Computed properties of Mg2HgZnTe4 (P3m1)

Mg2HgZnTe4 was built from Mg2HgZnS4 (P3m1; itself made from ZnS by substitution) by replacing S by Te.

How was it computed?
r2SCAN: meta-GGA DFT (our DFT code), gave the structure
HSE06: hybrid DFT (VASP), at the r2SCAN geometry

Computing times, on virtual CPUs of a shared AMD EPYC server
Method | k-points | One run
r2SCAN (our DFT code) | 6×6×2 | 43 s on 1 CPU
TPSS (VASP) | 6×6×2 | not given
rMGGAC (VASP) | 6×6×2 | not given
HSE06 (VASP) | 4×4×1 | not given
DD-PBE0 (VASP) | 4×4×1 | not given
One run is the wall time to compute the 8-atom cell from scratch, at fixed geometry with those k-points, plus any analysis of its bands, orbitals and charges, which differs between methods. One run of DD-PBE0 (VASP) leaves out the run for its permittivity.

Spin-orbit coupling is left out of the properties listed below, though the crystal holds Hg and Te. For the thermal conductivity, force constants were fitted to randomly displaced supercells, with k-meshes of their own, for the phonons' Boltzmann equation with three-phonon, four-phonon and isotope scattering. The crystal is perfect, ordered and at its 0 K volume, and conduction and scattering by electrons are left out. With r2SCAN or PBEsol, half of about 90 measured crystals came within a fifth and nine in ten within a factor of 2, not counting the softest and most anharmonic, for which no value is given. A random alloy can conduct several times less than an ordered one, and tens of times less if its masses differ widely. A learned potential lacks long-range dipole forces, and is typically 10 to 25% from DFT.

Where are the atoms?
The crystal is trigonal (P3m1). Its primitive cell in POSCAR format:
Mg2HgZnTe4
1.0
4.5205 0 0
-2.2603 3.9149 0
0 0 14.8556
Mg Te Zn Hg
2 4 1 1
Direct
0.6667 0.3333 0.2449
0.3333 0.6667 0.4979
0 0 0.9485
0.6667 0.3333 0.4332
0.3333 0.6667 0.686
0.3333 0.6667 0.1802
0.3333 0.6667 0.0011
0 0 0.7581

What does the calculation predict?
Method | Band gap (eV) | Formation energy (eV/atom) | Volume per atom (Å³) | Mean lattice thermal conductivity at 300 K (W/(m K))
r2SCAN | 1.11 | −0.701 | 32.86 | 2.39
HSE06 | 1.48 | n/a | n/a | n/a

In r2SCAN the gap is direct; the valence edge is mainly Te p. PBEsol+D3(BJ) in the program VASP disagrees on the formation energy, giving −0.450 eV/atom. rMGGAC in the program VASP disagrees on the band gap, giving 1.95 eV.

What is known of its stability?
At 0 K, r2SCAN finds no imaginary vibration at the zone centre, though PBEsol in our DFT code finds a vibration that is very soft or unstable.